Computed properties of NbMoCu6 (P4/mmm)

This crystal was derived from NbMoAl6 (P4/mmm) by replacing Al by Cu.

The geometry is from r2SCAN (our DFT code, 500 eV cutoff) under symmetry constraints. Values from the hybrid HSE06 (our DFT code) follow a separate relaxation.

Computing times, on virtual CPUs of a shared AMD EPYC server
Method | k-points | One run
r2SCAN (our DFT code) | 9×9×4 | 32 s on 1 CPU
r2SCAN (VASP) | 9×9×4 | not given
r2SCAN (our DFT code, second run) | 9×9×4 | 25 s on 1 CPU
HSE06 (our DFT code) | 8×8×4 | 66 s on 6 CPUs
PBEsol+DMFT (w2dynamics) | 10×10×8 | not given
One run is the wall time to compute the 8-atom cell from scratch, at fixed geometry with those k-points, plus any analysis of its bands, orbitals and charges, which differs between methods. DMFT's k-points and times are for primitive cells, which can have fewer atoms, and one run covers its bands and all the iterations of its loop.

The cell's proportions changed by 55% as it relaxed. HSE06 tends to make a metal's bands too wide and its moments too large, so a GGA is often nearer to measurement.

data_NbMoCu6
_symmetry_space_group_name_H-M 'P4/mmm'
_symmetry_Int_Tables_number 123
_cell_length_a 4.153
_cell_length_b 4.153
_cell_length_c 5.955
_cell_angle_alpha 90
_cell_angle_beta 90
_cell_angle_gamma 90
loop_
_atom_site_label
_atom_site_fract_x
_atom_site_fract_y
_atom_site_fract_z
Cu1 0 0 0.5
Cu2 0.5 0.5 0
Cu3 0 0.5 0.2563
Nb1 0 0 0
Mo1 0.5 0.5 0.5

At 0 K, PBEsol in our DFT code finds no imaginary vibration in a supercell of 144 atoms, though the machine-learned potential MACE-MPA-0 finds it unstable, with imaginary vibration at the zone centre (down to 55i cm⁻¹). In r2SCAN it is unstable against its elements.

Formation energy (eV/atom): r2SCAN gives 0.215, HSE06 gives 0.299
Volume per atom (Å³): r2SCAN gives 12.84, HSE06 gives 13.00
Bulk modulus (GPa): HSE06 gives 173

It has no band gap in r2SCAN, and the states at the Fermi level are mainly Mo d, Nb d and Cu d. It has none in HSE06 either. Dynamical mean-field theory (PBEsol+DMFT in w2dynamics; U = 9.4 eV and J = 0.98 eV on Cu d; U = 3.2 eV and J = 0.53 eV on Mo d; U = 3 eV and J = 0.48 eV on Nb d) describes the paramagnet at 600 K. Such results depend on U and J. The paramagnet is a Fermi liquid. It has a mass enhancement of 1.2 and no large unscreened d moment.